Relaxed structures from a DFT study of H on Sb's site in GaSb (F-43m)

They can include metastable forms and reference structures, such as a clean host or a free molecule. Learned potentials proposed many of the starting structures, and made any amorphous part.

A periodic cell (Ga64HSb63, charge -2), relaxed in r2SCAN+rVV10:
128
Lattice="-12.2093 0 12.2093 0 12.2093 12.2093 -12.2093 12.2093 0" pbc="T T T"
Ga -0.094 0.102 0.102
Ga -6.069 3.032 3.049
Ga -12.219 9.178 3.043
Ga -9.151 6.098 3.052
Ga -6.059 9.099 3.051
Ga -9.093 12.14 3.205
Ga -15.232 12.264 3.174
Sb -13.527 13.858 4.382
Sb -4.499 4.526 4.57
Sb -7.611 7.607 4.59
Sb -10.726 10.674 4.639
Ga -15.16 15.139 6.04
Ga -9.156 3.043 6.11
Ga -12.216 6.109 6.107
Ga -6.046 6.064 6.08
Ga -15.283 9.162 6.123
Ga -9.152 9.153 6.099
Ga -18.333 12.206 6.149
Ga -12.323 12.257 6.082
Sb -7.603 4.567 7.621
Sb -10.681 7.645 7.624
Sb -4.565 7.624 7.625
Sb -7.63 10.69 7.629
Sb -10.691 13.734 7.591
Sb -13.717 16.766 7.585
Sb -13.749 10.676 7.657
Sb -16.783 13.731 7.651
Ga -9.132 6.128 9.115
Ga -9.175 12.228 9.141
Ga -12.205 15.247 9.136
Ga -15.234 18.286 9.13
Ga -12.209 3.056 9.181
Ga -15.275 6.106 9.181
Ga -12.221 9.145 9.176
Ga -18.325 9.155 9.175
Ga -6.094 9.165 9.15
Ga -21.397 12.232 9.223
Ga -15.282 12.188 9.185
Ga -18.34 15.238 9.201
Ga -12.194 21.371 9.175
Sb -10.673 4.653 10.638
Sb -13.732 7.617 10.712
Sb -7.624 7.645 10.676
Sb -16.818 10.682 10.723
Sb -10.679 10.684 10.681
Sb -4.575 10.692 10.682
Sb -13.736 13.733 10.686
Sb -7.629 13.731 10.682
Sb -16.784 16.791 10.682
Sb -10.684 16.782 10.68
Sb -13.738 19.836 10.682
Sb -19.937 13.793 10.791
Ga -18.306 6.106 12.216
Ga -6.087 6.126 12.211
Ga -15.274 9.136 12.223
Ga -9.167 9.15 12.221
Ga -18.356 12.224 12.229
Ga -12.212 12.202 12.211
Ga -6.085 12.232 12.229
Ga -15.265 15.255 12.212
Ga -9.15 15.262 12.21
Ga -12.206 18.311 12.209
Ga -15.251 21.377 12.217
Ga -9.186 21.385 12.21
Ga -15.184 3.128 12.261
Ga -9.255 3.199 12.33
Ga -12.267 6.033 12.254
Ga -23.235 14.092 13.404
Sb -10.672 7.593 13.727
Sb -13.728 10.669 13.741
Sb -7.625 10.685 13.732
Sb -16.792 13.733 13.742
Sb -10.679 13.733 13.737
Sb -4.528 13.736 13.738
Sb -13.737 16.788 13.739
Sb -7.618 16.779 13.746
Sb -10.688 19.842 13.745
Sb -16.787 19.864 13.743
Sb -16.705 7.535 13.767
Sb -19.845 10.663 13.762
Sb -19.832 16.872 13.773
Sb -13.793 22.914 13.774
Sb -13.389 4.252 13.864
H -22.335 13.148 14.6
Ga -15.074 5.914 15.193
Ga -18.329 15.271 15.248
Ga -12.192 9.12 15.252
Ga -15.255 12.2 15.258
Ga -9.151 12.203 15.269
Ga -12.208 15.257 15.264
Ga -15.266 18.321 15.267
Ga -18.325 21.371 15.287
Ga -21.432 18.276 15.371
Sb -23.073 16.572 16.531
Sb -13.697 7.565 16.771
Sb -16.777 10.67 16.787
Sb -10.682 10.675 16.788
Sb -13.737 13.736 16.793
Sb -7.625 13.735 16.793
Sb -19.836 13.784 16.835
Sb -16.8 16.797 16.789
Sb -10.683 16.788 16.793
Sb -19.861 19.853 16.806
Sb -13.743 19.855 16.793
Sb -16.812 22.906 16.817
Ga -21.467 15.364 18.245
Ga -24.314 18.205 18.223
Ga -15.233 9.113 18.282
Ga -18.314 12.213 18.302
Ga -12.204 12.203 18.316
Ga -15.265 15.274 18.315
Ga -18.337 18.318 18.327
Ga -21.369 21.375 18.351
Sb -13.734 10.663 19.828
Sb -16.8 13.74 19.827
Sb -19.865 16.774 19.832
Sb -22.906 19.816 19.831
Sb -10.688 13.738 19.852
Sb -13.738 16.796 19.853
Sb -16.799 19.836 19.854
Sb -19.871 22.912 19.898
Ga -15.275 12.207 21.332
Ga -18.321 15.273 21.365
Ga -21.361 18.316 21.367
Sb -13.795 13.74 22.858
Sb -16.785 16.773 22.915
Sb -19.853 19.846 22.913
Sb -22.955 22.96 22.97

A periodic cell (Ga64HSb63, charge -1, atomic moments summing to 0.5 μB), relaxed in r2SCAN+rVV10:
128
Lattice="-12.2093 0 12.2093 0 12.2093 12.2093 -12.2093 12.2093 0" pbc="T T T"
Ga -12.213 9.171 3.061
Ga -15.182 12.234 3.05
Sb -13.506 13.8 4.374
Sb -10.688 10.736 4.543
Sb -4.557 4.565 4.56
Sb -7.637 7.629 4.572
Ga -15.175 15.222 6.001
Ga -12.213 6.1 6.111
Ga -6.099 6.092 6.093
Ga -15.252 9.169 6.117
Ga -9.174 9.174 6.072
Ga -18.306 12.215 6.11
Ga -12.236 12.224 6.075
Ga -6.119 12.214 6.093
Sb -7.641 4.573 7.633
Sb -10.688 7.636 7.632
Sb -4.584 7.623 7.622
Sb -13.744 10.714 7.641
Sb -7.643 10.683 7.62
Sb -10.673 13.744 7.602
Sb -16.787 13.755 7.626
Sb -13.731 16.757 7.602
Ga -3.074 6.061 9.13
Ga -0.024 9.097 9.103
Ga -6.112 9.157 9.146
Ga -9.164 12.22 9.149
Ga -12.198 15.248 9.147
Ga -6.195 3.025 9.219
Ga -12.208 3.051 9.194
Ga -15.247 6.114 9.179
Ga -9.164 6.095 9.171
Ga -18.315 9.173 9.176
Ga -12.213 9.173 9.155
Ga -21.382 12.222 9.219
Ga -15.288 12.22 9.172
Sb -10.691 4.572 10.738
Sb -7.636 7.633 10.684
Sb -13.744 7.667 10.7
Sb -16.832 10.725 10.716
Sb -10.676 10.69 10.686
Sb -4.582 10.677 10.677
Sb -13.737 13.741 10.685
Sb -7.623 13.736 10.682
Sb -16.814 16.761 10.684
Sb -10.684 16.789 10.683
Sb -13.757 19.799 10.658
Sb -20.034 13.799 10.867
Ga -18.297 6.104 12.215
Ga -12.251 6.105 12.218
Ga -6.132 6.083 12.205
Ga -3.075 9.114 12.189
Ga -21.367 9.19 12.22
Ga -15.292 9.181 12.218
Ga -9.163 9.155 12.224
Ga -18.398 12.235 12.234
Ga -12.211 12.209 12.211
Ga -6.094 12.214 12.216
Ga -15.274 15.251 12.22
Ga -9.153 15.262 12.207
Ga -12.21 18.312 12.211
Ga -12.194 24.345 12.196
Ga -15.186 3.069 12.25
Ga -21.699 15.245 12.593
H -23.42 12.915 13.139
Sb -10.67 7.612 13.746
Sb -13.738 10.688 13.743
Sb -7.622 10.687 13.739
Sb -16.818 13.744 13.746
Sb -10.682 13.738 13.737
Sb -4.545 13.734 13.734
Sb -13.742 16.789 13.738
Sb -7.627 16.787 13.736
Sb -16.808 19.819 13.738
Sb -10.689 19.849 13.734
Sb -13.759 22.845 13.703
Sb -13.553 4.45 13.811
Sb -16.785 7.632 13.753
Sb -19.989 10.814 13.789
Sb -19.865 16.795 13.779
Ga -23.714 14.985 14.849
Ga -21.685 12.551 15.131
Ga -15.197 6.047 15.228
Ga -18.387 9.205 15.227
Ga -6.093 15.248 15.25
Ga -12.198 9.151 15.254
Ga -15.276 12.215 15.257
Ga -9.155 12.208 15.266
Ga -18.326 15.272 15.301
Ga -12.215 15.259 15.264
Ga -15.262 18.315 15.274
Ga -9.165 18.314 15.252
Ga -21.311 18.368 15.334
Ga -18.27 21.404 15.274
Sb -22.851 16.753 16.737
Sb -13.731 7.619 16.773
Sb -16.814 10.682 16.769
Sb -10.682 10.685 16.794
Sb -19.875 13.727 16.776
Sb -13.742 13.736 16.792
Sb -7.628 13.739 16.789
Sb -16.782 16.798 16.81
Sb -10.685 16.787 16.788
Sb -13.732 19.845 16.795
Sb -19.793 19.911 16.833
Sb -16.738 22.938 16.793
Ga -15.278 9.147 18.284
Ga -12.21 12.209 18.317
Ga -9.169 15.249 18.32
Ga -21.318 15.3 18.326
Ga -15.256 15.265 18.331
Ga -24.412 18.265 18.262
Ga -18.297 18.333 18.342
Ga -21.357 21.4 18.353
Sb -13.75 10.669 19.821
Sb -16.787 13.728 19.842
Sb -22.886 19.798 19.803
Sb -10.69 13.733 19.86
Sb -19.809 16.805 19.881
Sb -13.727 16.787 19.863
Sb -16.773 19.86 19.866
Sb -19.837 22.936 19.88
Ga -15.252 12.209 21.368
Ga -18.278 15.267 21.392
Ga -21.354 18.329 21.387
Sb -22.931 22.823 22.841
Sb -13.717 13.705 22.915
Sb -16.744 16.782 22.928
Sb -19.833 19.858 22.922

A periodic cell (Ga64HSb63, charge +2), relaxed in r2SCAN+rVV10:
128
Lattice="-12.2093 0 12.2093 0 12.2093 12.2093 -12.2093 12.2093 0" pbc="T T T"
Ga -6.119 3.055 3.062
Ga -3.062 6.111 3.071
Ga -6.087 9.136 3.07
Ga -0.242 3.331 3.295
Ga -8.882 11.96 3.309
Sb -4.583 4.575 4.577
Sb -7.63 7.622 4.578
Sb -10.727 10.657 4.603
Sb -13.752 13.688 4.595
Ga -6.106 0.006 6.104
Ga -9.156 3.052 6.103
Ga -3.072 3.066 6.125
Ga -12.204 6.103 6.1
Ga -6.104 6.101 6.112
Ga -0.019 6.113 6.111
Ga -9.137 9.132 6.128
Ga -15.261 9.159 6.104
Ga -3.058 9.15 6.105
Ga -6.089 12.194 6.115
Ga -12.199 12.218 6.151
Ga -9.165 15.254 6.153
Sb -7.633 4.574 7.63
Sb -10.689 7.619 7.643
Sb -4.578 7.629 7.628
Sb -13.742 10.682 7.634
Sb -7.629 10.685 7.634
Sb -16.802 13.733 7.647
Sb -13.733 16.785 7.635
Sb -10.68 13.734 7.665
Ga -9.124 0.04 9.137
Ga -12.169 3.089 9.13
Ga -0.019 9.136 9.136
Ga -3.069 12.192 9.135
Ga -6.127 3.059 9.179
Ga -15.257 6.113 9.15
Ga -9.143 6.098 9.165
Ga -3.062 6.101 9.153
Ga -6.102 9.15 9.152
Ga -18.312 9.163 9.157
Ga -12.204 9.167 9.155
Ga -15.26 12.215 9.161
Ga -9.148 12.201 9.175
Ga -12.217 15.266 9.173
Ga -6.111 15.261 9.16
Ga -9.162 18.311 9.163
Sb -10.658 4.562 10.704
Sb -13.742 7.646 10.672
Sb -7.629 7.634 10.682
Sb -16.787 10.685 10.68
Sb -10.683 10.683 10.687
Sb -4.583 10.685 10.681
Sb -13.737 13.734 10.687
Sb -7.631 13.738 10.685
Sb -19.885 13.77 10.729
Sb -16.787 16.783 10.684
Sb -10.679 16.784 10.685
Sb -13.734 19.83 10.681
Ga -0.264 11.954 11.926
Ga -12.174 6.143 12.166
Ga -6.107 6.102 12.195
Ga -3.072 9.135 12.185
Ga -15.259 9.168 12.21
Ga -9.153 9.16 12.206
Ga -18.297 12.249 12.179
Ga -12.207 12.213 12.209
Ga -6.118 12.201 12.203
Ga -15.261 15.262 12.209
Ga -9.161 15.255 12.214
Ga -3.105 15.256 12.213
Ga -12.217 18.295 12.204
Ga -6.112 18.311 12.213
Ga -9.171 21.321 12.219
Ga -21.463 15.205 12.315
H -22.398 14.329 13.259
Sb -13.753 4.619 13.657
Sb -16.781 7.626 13.724
Sb -10.683 7.645 13.735
Sb -19.803 10.659 13.675
Sb -13.732 10.687 13.732
Sb -7.635 10.684 13.735
Sb -16.779 13.733 13.736
Sb -10.684 13.732 13.737
Sb -4.61 13.735 13.734
Sb -19.854 16.779 13.712
Sb -13.735 16.78 13.736
Sb -7.631 16.782 13.732
Sb -16.794 19.834 13.739
Sb -10.68 19.802 13.735
Sb -13.757 22.866 13.78
Ga -9.113 6.146 15.227
Ga -18.281 15.304 15.224
Ga -12.209 9.168 15.26
Ga -6.103 9.168 15.252
Ga -15.252 12.211 15.26
Ga -9.158 12.212 15.26
Ga -3.096 12.217 15.25
Ga -12.206 15.258 15.259
Ga -15.253 18.315 15.252
Ga -9.149 18.292 15.272
Ga -12.196 21.315 15.251
Sb -13.732 7.636 16.783
Sb -16.781 10.685 16.782
Sb -10.682 10.687 16.785
Sb -13.732 13.736 16.785
Sb -7.634 13.733 16.79
Sb -19.798 13.807 16.805
Sb -22.815 16.831 16.803
Sb -16.777 16.801 16.79
Sb -10.684 16.781 16.789
Sb -13.739 19.836 16.792
Sb -19.827 19.857 16.794
Sb -16.791 22.89 16.794
Ga -9.157 9.17 18.31
Ga -12.209 12.21 18.306
Ga -15.251 15.266 18.305
Ga -18.31 18.321 18.311
Sb -13.733 10.683 19.83
Sb -10.683 13.733 19.831
Sb -16.786 13.752 19.834
Sb -19.833 16.799 19.843
Sb -13.735 16.795 19.836
Sb -22.881 19.836 19.83
Sb -16.788 19.844 19.84
Sb -19.835 22.894 19.839
Sb -13.76 13.804 22.848
Sb -22.833 22.87 22.85
Sb -16.794 16.801 22.879
Sb -19.835 19.837 22.886

A periodic cell (Ga64HSb63), relaxed in r2SCAN+rVV10:
128
Lattice="-12.2093 0 12.2093 0 12.2093 12.2093 -12.2093 12.2093 0" pbc="T T T"
Ga -12.211 9.188 3.059
Ga -15.231 12.203 3.064
Sb -4.554 4.549 4.563
Sb -7.647 7.642 4.558
Sb -10.708 10.757 4.564
Sb -13.645 13.696 4.563
Ga -6.089 6.11 6.064
Ga -15.259 9.151 6.131
Ga -9.162 9.194 6.07
Ga -6.142 12.2 6.082
Ga -15.208 15.244 6.071
Ga -12.201 18.274 6.094
Ga -12.253 12.149 6.182
Sb -7.624 4.578 7.596
Sb -4.58 7.622 7.618
Sb -10.694 7.651 7.614
Sb -7.641 10.681 7.636
Sb -16.758 13.718 7.613
Sb -10.679 13.731 7.63
Sb -13.729 16.771 7.634
Sb -13.761 10.639 7.719
Ga -6.08 3.066 9.117
Ga -9.146 6.111 9.121
Ga -3.049 6.102 9.147
Ga -6.108 9.143 9.149
Ga -3.099 12.18 9.095
Ga -15.255 6.092 9.183
Ga -12.212 9.11 9.22
Ga -18.319 9.155 9.18
Ga -15.29 12.198 9.209
Ga -9.163 12.214 9.166
Ga -12.198 15.248 9.163
Ga -6.061 15.26 9.218
Ga -9.154 18.348 9.209
Sb -10.745 4.585 10.644
Sb -19.809 13.672 10.64
Sb -13.735 7.577 10.75
Sb -7.64 7.622 10.682
Sb -16.819 10.673 10.737
Sb -10.678 10.675 10.696
Sb -4.586 10.672 10.674
Sb -13.733 13.732 10.693
Sb -7.626 13.728 10.696
Sb -16.781 16.78 10.68
Sb -10.685 16.787 10.693
Sb -13.736 19.836 10.677
Ga -8.919 3.277 11.966
Ga -18.306 6.114 12.225
Ga -6.094 6.107 12.198
Ga -15.277 9.131 12.24
Ga -9.156 9.15 12.223
Ga -3.035 9.172 12.204
Ga -12.212 12.199 12.22
Ga -6.096 12.205 12.216
Ga -15.258 15.257 12.218
Ga -9.154 15.261 12.214
Ga -12.207 18.321 12.215
Ga -15.187 3.036 12.251
Ga -12.23 6.032 12.299
Ga -21.372 9.238 12.252
Ga -18.366 12.173 12.289
H -23.514 13.256 12.931
Sb -10.669 7.607 13.744
Sb -13.737 10.669 13.745
Sb -7.621 10.675 13.742
Sb -16.795 13.733 13.738
Sb -10.68 13.729 13.737
Sb -4.555 13.719 13.739
Sb -13.737 16.793 13.739
Sb -7.626 16.785 13.739
Sb -16.78 19.848 13.733
Sb -10.69 19.865 13.735
Sb -13.708 22.922 13.708
Sb -13.483 4.296 13.843
Sb -16.788 7.612 13.782
Sb -19.82 16.8 13.803
Sb -20.098 10.929 13.853
Ga -15.156 5.98 15.227
Ga -18.42 9.249 15.225
Ga -6.097 15.243 15.249
Ga -9.171 18.317 15.245
Ga -12.202 9.138 15.262
Ga -15.264 12.208 15.262
Ga -9.156 12.199 15.262
Ga -21.858 12.751 15.262
Ga -23.863 14.753 15.257
Ga -18.295 15.234 15.312
Ga -12.209 15.258 15.258
Ga -21.385 18.315 15.321
Ga -15.258 18.322 15.268
Ga -18.303 21.366 15.275
Sb -13.722 7.588 16.769
Sb -16.813 10.684 16.767
Sb -10.68 10.671 16.786
Sb -13.733 13.733 16.785
Sb -7.625 13.725 16.782
Sb -19.893 13.764 16.804
Sb -22.856 16.721 16.814
Sb -16.782 16.803 16.803
Sb -10.686 16.789 16.782
Sb -19.818 19.834 16.807
Sb -13.735 19.856 16.79
Sb -16.766 22.888 16.795
Ga -15.276 9.128 18.268
Ga -12.215 12.194 18.302
Ga -15.261 15.258 18.312
Ga -9.159 15.254 18.294
Ga -12.214 18.316 18.307
Ga -21.358 21.36 18.316
Ga -18.308 24.411 18.31
Ga -21.3 15.315 18.407
Ga -18.305 18.313 18.354
Sb -13.754 10.656 19.803
Sb -16.824 13.741 19.812
Sb -10.683 13.726 19.816
Sb -13.739 16.791 19.836
Sb -22.881 19.816 19.825
Sb -19.83 22.886 19.84
Sb -19.794 16.821 19.942
Sb -16.778 19.839 19.873
Ga -12.22 9.133 21.329
Ga -9.192 12.176 21.342
Ga -12.246 15.21 21.336
Sb -13.796 13.694 22.831
Sb -22.928 22.873 22.866
Sb -16.741 16.783 22.959
Sb -19.848 19.882 22.951
Ga -12.212 12.25 24.35

A periodic cell (Ga64HSb63, charge -2), relaxed in r2SCAN+rVV10:
128
Lattice="-12.2093 0 12.2093 0 12.2093 12.2093 -12.2093 12.2093 0" pbc="T T T"
Ga -9.19 9.188 0.008
Ga -0.121 0.093 0.101
Ga -6.064 3.034 3.049
Ga -6.06 9.106 3.045
Ga -12.218 9.175 3.046
Ga -9.148 6.099 3.052
Ga -9.1 12.148 3.219
Ga -15.226 12.275 3.183
Sb -13.526 13.887 4.38
Sb -4.498 4.529 4.565
Sb -7.61 7.61 4.585
Sb -10.73 10.67 4.645
Ga -15.163 15.142 6.04
Ga -9.151 3.046 6.108
Ga -12.216 6.108 6.108
Ga -6.048 6.065 6.074
Ga -9.151 9.146 6.103
Ga -15.276 9.165 6.121
Ga -18.326 12.209 6.146
Ga -12.321 12.278 6.075
Sb -7.602 4.571 7.617
Sb -10.682 7.636 7.628
Sb -4.563 7.616 7.622
Sb -13.742 10.685 7.646
Sb -7.629 10.681 7.63
Sb -16.776 13.741 7.639
Sb -10.683 13.731 7.598
Sb -13.717 16.769 7.584
Ga -9.135 6.117 9.121
Ga -9.172 12.219 9.145
Ga -12.206 15.254 9.133
Ga -15.236 18.284 9.133
Ga -12.21 3.057 9.181
Ga -15.27 6.109 9.175
Ga -18.323 9.16 9.175
Ga -12.22 9.152 9.168
Ga -6.095 9.151 9.15
Ga -21.395 12.236 9.225
Ga -15.281 12.198 9.177
Ga -18.329 15.24 9.186
Ga -6.11 15.269 9.159
Ga -12.198 21.379 9.18
Sb -10.675 4.644 10.646
Sb -13.736 7.626 10.701
Sb -7.628 7.634 10.678
Sb -16.814 10.687 10.719
Sb -10.678 10.676 10.686
Sb -4.579 10.682 10.68
Sb -13.734 13.736 10.682
Sb -7.629 13.728 10.683
Sb -16.788 16.79 10.682
Sb -10.686 16.781 10.68
Sb -13.74 19.837 10.683
Sb -19.918 13.801 10.768
Ga -15.21 3.113 12.234
Ga -12.271 6.049 12.243
Ga -18.306 6.111 12.219
Ga -6.101 6.112 12.215
Ga -15.276 9.142 12.224
Ga -9.17 9.139 12.226
Ga -18.356 12.235 12.223
Ga -12.213 12.206 12.21
Ga -6.088 12.222 12.226
Ga -15.264 15.26 12.21
Ga -9.152 15.265 12.21
Ga -12.207 18.314 12.209
Ga -15.26 21.369 12.218
Ga -9.244 3.178 12.32
Ga -23.208 14.055 13.371
Sb -10.677 7.582 13.738
Sb -13.732 10.672 13.74
Sb -7.628 10.678 13.733
Sb -16.793 13.737 13.742
Sb -10.679 13.732 13.737
Sb -4.527 13.726 13.734
Sb -13.738 16.79 13.739
Sb -7.615 16.775 13.745
Sb -16.794 19.849 13.74
Sb -10.687 19.841 13.746
Sb -13.414 4.247 13.79
Sb -16.701 7.534 13.769
Sb -19.846 10.678 13.764
Sb -19.848 16.865 13.782
Sb -13.801 22.905 13.781
H -22.351 13.183 14.658
Ga -15.062 5.9 15.182
Ga -12.197 9.125 15.252
Ga -15.259 12.205 15.26
Ga -9.151 12.204 15.271
Ga -18.332 15.274 15.251
Ga -12.209 15.26 15.264
Ga -15.27 18.321 15.269
Ga -18.32 21.372 15.286
Ga -21.436 18.28 15.393
Sb -23.049 16.573 16.578
Sb -13.69 7.552 16.766
Sb -16.776 10.666 16.789
Sb -10.684 10.673 16.789
Sb -13.738 13.736 16.793
Sb -7.619 13.734 16.79
Sb -19.835 13.786 16.847
Sb -16.799 16.793 16.791
Sb -10.682 16.787 16.792
Sb -13.741 19.848 16.792
Sb -19.854 19.857 16.811
Sb -16.804 22.903 16.811
Ga -24.307 18.212 18.236
Ga -15.23 9.103 18.274
Ga -18.312 12.208 18.307
Ga -12.205 12.205 18.317
Ga -15.267 15.273 18.317
Ga -21.449 15.367 18.275
Ga -18.329 18.322 18.327
Ga -21.372 21.377 18.354
Sb -13.735 10.655 19.82
Sb -16.799 13.736 19.83
Sb -10.688 13.739 19.85
Sb -19.852 16.786 19.846
Sb -22.906 19.823 19.846
Sb -13.738 16.79 19.851
Sb -16.794 19.838 19.853
Sb -19.869 22.916 19.895
Ga -15.28 12.191 21.324
Ga -21.361 18.324 21.378
Sb -13.804 13.727 22.848
Sb -16.792 16.783 22.902
Sb -19.853 19.857 22.923
Sb -22.962 22.965 22.973

A periodic cell (Ga64HSb63, charge -1, atomic moments summing to 0.5 μB), relaxed in r2SCAN+rVV10:
128
Lattice="-12.2093 0 12.2093 0 12.2093 12.2093 -12.2093 12.2093 0" pbc="T T T"
Ga -9.166 9.188 0.024
Ga -6.163 9.187 3.031
Ga -15.169 12.247 3.044
Ga -12.203 9.173 3.058
Sb -13.465 13.813 4.339
Sb -10.656 10.734 4.53
Sb -4.545 4.559 4.558
Sb -7.629 7.617 4.579
Ga -12.21 12.227 6.047
Ga -15.145 15.205 5.984
Ga -12.212 6.105 6.112
Ga -6.089 6.078 6.099
Ga -3.062 9.14 6.079
Ga -15.246 9.177 6.111
Ga -9.159 9.165 6.083
Ga -18.299 12.22 6.117
Ga -6.112 12.205 6.101
Sb -7.643 4.568 7.64
Sb -10.687 7.63 7.638
Sb -4.581 7.62 7.625
Sb -13.735 10.727 7.622
Sb -7.638 10.68 7.628
Sb -10.668 13.739 7.605
Sb -16.781 13.774 7.622
Sb -13.723 16.759 7.601
Ga -0.015 9.088 9.102
Ga -12.213 9.183 9.144
Ga -12.197 15.25 9.147
Ga -15.277 18.269 9.135
Ga -12.212 3.049 9.189
Ga -15.255 6.122 9.172
Ga -9.167 6.076 9.188
Ga -6.11 9.149 9.151
Ga -18.319 9.18 9.179
Ga -21.39 12.239 9.231
Ga -15.289 12.226 9.161
Ga -9.159 12.222 9.151
Ga -3.049 12.192 9.155
Ga -18.41 15.227 9.235
Ga -9.147 18.33 9.183
Sb -7.642 7.625 10.69
Sb -13.755 7.68 10.684
Sb -16.842 10.741 10.713
Sb -10.677 10.687 10.686
Sb -4.584 10.669 10.68
Sb -13.74 13.74 10.684
Sb -7.622 13.736 10.684
Sb -16.814 16.764 10.692
Sb -10.682 16.784 10.683
Sb -13.752 19.801 10.663
Sb -10.709 4.551 10.762
Sb -20.069 13.826 10.903
Ga -15.196 3.064 12.24
Ga -18.304 6.108 12.213
Ga -12.262 6.117 12.208
Ga -6.148 6.067 12.214
Ga -15.299 9.194 12.212
Ga -9.164 9.153 12.224
Ga -18.42 12.243 12.247
Ga -12.214 12.212 12.21
Ga -6.093 12.214 12.214
Ga -15.277 15.251 12.225
Ga -9.153 15.263 12.211
Ga -12.211 18.309 12.212
Ga -15.289 21.317 12.196
Ga -12.218 24.326 12.164
Ga -21.786 15.203 12.681
H -23.454 12.941 13.08
Sb -16.786 7.631 13.744
Sb -10.678 7.608 13.744
Sb -13.741 10.688 13.742
Sb -7.624 10.684 13.738
Sb -10.683 13.734 13.737
Sb -4.547 13.731 13.73
Sb -13.743 16.785 13.738
Sb -7.625 16.785 13.736
Sb -16.816 19.808 13.744
Sb -10.69 19.839 13.736
Sb -13.758 22.841 13.703
Sb -13.575 4.466 13.78
Sb -19.979 10.797 13.811
Sb -16.825 13.745 13.752
Sb -19.891 16.776 13.791
Ga -23.672 15.027 14.755
Ga -15.2 6.046 15.218
Ga -21.621 12.555 15.152
Ga -12.2 9.152 15.255
Ga -15.279 12.221 15.261
Ga -9.153 12.212 15.267
Ga -18.321 15.29 15.306
Ga -12.214 15.262 15.265
Ga -6.092 15.251 15.251
Ga -15.257 18.32 15.274
Ga -9.164 18.311 15.258
Ga -21.323 18.366 15.334
Ga -18.272 21.407 15.273
Sb -22.839 16.738 16.735
Sb -13.726 7.609 16.768
Sb -16.807 10.678 16.773
Sb -10.683 10.683 16.792
Sb -13.742 13.736 16.793
Sb -7.626 13.736 16.79
Sb -19.853 13.751 16.799
Sb -16.776 16.806 16.815
Sb -10.687 16.785 16.791
Sb -13.728 19.849 16.794
Sb -19.798 19.91 16.829
Sb -16.734 22.944 16.786
Ga -12.213 12.211 18.319
Ga -21.318 15.308 18.341
Ga -15.255 15.27 18.334
Ga -9.17 15.252 18.318
Ga -24.401 18.254 18.256
Ga -18.299 18.341 18.341
Ga -21.358 21.405 18.353
Sb -13.745 10.661 19.822
Sb -16.786 13.731 19.843
Sb -22.881 19.791 19.798
Sb -10.693 13.732 19.857
Sb -19.804 16.812 19.887
Sb -13.729 16.791 19.864
Sb -16.777 19.869 19.861
Sb -19.842 22.943 19.885
Ga -18.279 15.269 21.394
Sb -22.927 22.817 22.839
Sb -13.733 13.702 22.898
Sb -16.749 16.787 22.923
Sb -19.839 19.861 22.923
